Relaxed structures: CdSbSe2I

Films of CdSbSe2I were cut with (100) or (110) faces. Each has the bulk's composition, and bare surfaces. Indices refer to the conventional cell of the ordered crystal (C2/m). The in-plane lattice was held at the bulk's, and all atoms relaxed.

The (100) surface of CdSbSe2I (C2/m), 13.5 Å film, relaxed in HSE06 (our DFT code):
20
Lattice="4.1191 0 0 0 10.5141 0 0 0 25.5475" pbc="T T F"
Sb 0 1.913 6.861
Se 0 9.917 7.256
I 0 5.829 7.382
Se 2.06 2.362 8.509
Cd 2.06 9.984 9.036
Cd 2.06 5.358 9.401
Se 2.06 7.863 10.599
I 0 4.195 11.163
Se 0 0.345 11.336
Sb 0 8.507 12.398
Sb 2.06 1.506 13.15
Se 2.06 9.668 14.212
I 2.06 5.818 14.385
Se 0 2.15 14.948
Cd 0 4.655 16.146
Cd 0 0.029 16.511
Se 0 7.651 17.038
I 2.06 4.184 18.166
Se 2.06 0.096 18.291
Sb 2.06 8.1 18.687

The (100) surface of CdSbSe2I (C2/m), 13.5 Å film, relaxed in PBEsol (VASP):
20
Lattice="4.1199 0 0 0 10.0507 0 0 0 25.5475" pbc="T T F"
Sb 0 1.927 7.005
Se 0 9.431 7.339
I 0 5.593 7.43
Se 2.06 2.3 8.705
Cd 2.06 9.46 9.086
Cd 2.06 5.074 9.422
Se 2.06 7.425 10.703
Se 0 0.327 11.332
I 0 3.955 11.27
Sb 0 8.045 12.543
Sb 2.06 1.527 13.005
Se 2.06 9.245 14.216
I 2.06 5.616 14.278
Se 0 2.146 14.844
Cd 0 4.498 16.125
Cd 0 0.112 16.462
Se 0 7.272 16.842
I 2.06 3.979 18.117
Se 2.06 0.141 18.208
Sb 2.06 7.644 18.543

The (100) surface of CdSbSe2I (C2/m), 13.5 Å film, relaxed in r2SCAN (our DFT code):
20
Lattice="4.1403 0 0 0 10.4497 0 0 0 25.5475" pbc="T T F"
Sb 0 1.903 6.869
Se 0 9.858 7.339
I 0 5.883 7.378
Se 2.07 2.41 8.518
Cd 2.07 9.987 9.139
Cd 2.07 5.288 9.357
Se 2.07 7.775 10.601
I 0 4.181 11.175
Se 0 0.34 11.319
Sb 0 8.419 12.388
Sb 2.07 1.533 13.16
Se 2.07 9.611 14.229
I 2.07 5.77 14.373
Se 0 2.177 14.946
Cd 0 4.663 16.19
Cd 0 10.414 16.409
Se 0 7.541 17.03
Se 2.07 0.093 18.208
I 2.07 4.069 18.169
Sb 2.07 8.049 18.679

The (110) surface of CdSbSe2I (C2/m), 7.9 Å film, relaxed in HSE06 (our DFT code):
20
Lattice="10.514 -0.0034 0 -0.1697 7.1869 0 0 0 19.7779" pbc="T T F"
I 5.397 0.258 6.021
Se 0.288 1.428 6.329
Se 2.06 4.844 7.215
Sb 8.441 1.881 7.268
Cd 0.144 6.435 7.883
Cd 4.388 5.868 8.072
Sb 1.552 2.718 8.623
Se 8.12 6.844 8.605
Se 9.617 3.401 9.135
I 5.751 3.541 9.11
Se 0.729 0.094 10.642
I 4.425 7.14 10.667
Sb 8.794 0.776 11.155
Se 2.056 3.837 11.173
Cd 5.788 4.813 11.706
Cd 10.032 4.246 11.895
Sb 1.905 1.613 12.51
Se 8.116 5.837 12.563
Se 10.057 2.067 13.448
I 4.949 3.236 13.757

The (110) surface of CdSbSe2I (C2/m), 7.9 Å film, relaxed in PBEsol (VASP):
20
Lattice="10.0507 0.0045 0 -0.1565 7.0422 0 0 0 19.7779" pbc="T T F"
I 4.83 0.683 6.208
Se 0.358 1.3 6.408
Se 1.996 4.67 7.131
Sb 7.987 1.88 7.269
Cd 0.036 6.14 7.962
Cd 4.14 5.838 8.11
Sb 1.617 2.516 8.6
Se 7.564 6.708 8.601
I 5.522 3.46 9.067
Se 9.232 3.343 9.179
Se 0.661 0.089 10.599
I 4.214 7.014 10.711
Sb 8.275 0.915 11.178
Se 2.172 3.766 11.177
Cd 5.596 4.636 11.668
Cd 9.7 4.334 11.816
Sb 1.906 1.551 12.508
Se 7.74 5.804 12.647
Se 9.535 2.132 13.37
I 5.062 2.749 13.57

The (110) surface of CdSbSe2I (C2/m), 7.9 Å film, relaxed in r2SCAN (our DFT code):
20
Lattice="10.4497 -0.0224 0 -0.1817 7.1756 0 0 0 19.7779" pbc="T T F"
I 5.045 0.55 6.138
Se 0.4 1.369 6.371
Sb 8.447 1.888 7.217
Se 2.067 4.83 7.208
Cd 0.08 6.327 7.938
Cd 4.337 5.933 8.119
Se 7.982 6.844 8.528
Sb 1.621 2.672 8.591
I 5.726 3.548 9.027
Se 9.608 3.393 9.121
Se 0.668 0.077 10.657
I 4.368 7.097 10.751
Sb 8.655 0.797 11.187
Se 2.112 3.801 11.25
Cd 5.758 4.712 11.659
Cd 10.015 4.319 11.84
Sb 1.829 1.581 12.561
Se 8.028 5.815 12.57
Se 9.876 2.101 13.407
I 5.231 2.919 13.64
